Relaxed structures: ZrO2

One point defect at a time was put into ZrO2: O vacancy (3-fold site); Zr vacancy; O interstitial. The perfect cell has 24 atoms. Its lattice was held, and the atoms relaxed.

A neutral O interstitial in ZrO2 (P21/c), 24-atom cell, relaxed in PBEsol:
25
Lattice="0 4.2437 -5.2207 5.2116 -5.1279 0.0001 -5.2116 -5.1279 0.0001" pbc="T T T"
O -1.424 -3.633 -5.113
O -1.348 1.462 -5.062
O -3.827 -0.68 -4.674
O 0.819 -0.411 -4.405
Zr -0.256 -2.13 -4.092
Zr -0.245 3.015 -4.069
O 0.33 -5.132 -3.915
Zr -2.886 -4.349 -3.704
Zr 2.428 -4.277 -3.587
O 3.311 -1.023 -3.436
O -1.641 -0.873 -3.289
O 1.234 -2.751 -2.659
O -3.96 -2.713 -2.67
O -1.304 -3.262 -2.473
O 3.951 -3.243 -2.461
O -3.552 -5.075 -1.857
O 1.795 -5.058 -1.704
Zr -2.357 -1.669 -1.456
Zr 2.754 -1.647 -1.493
Zr 0.201 -3.913 -1.074
Zr 0.215 -8.979 -1.033
O -0.919 -5.605 -0.798
O -0.846 -0.447 -0.713
O 1.277 -2.352 -0.077
O 1.339 -7.463 -0.049
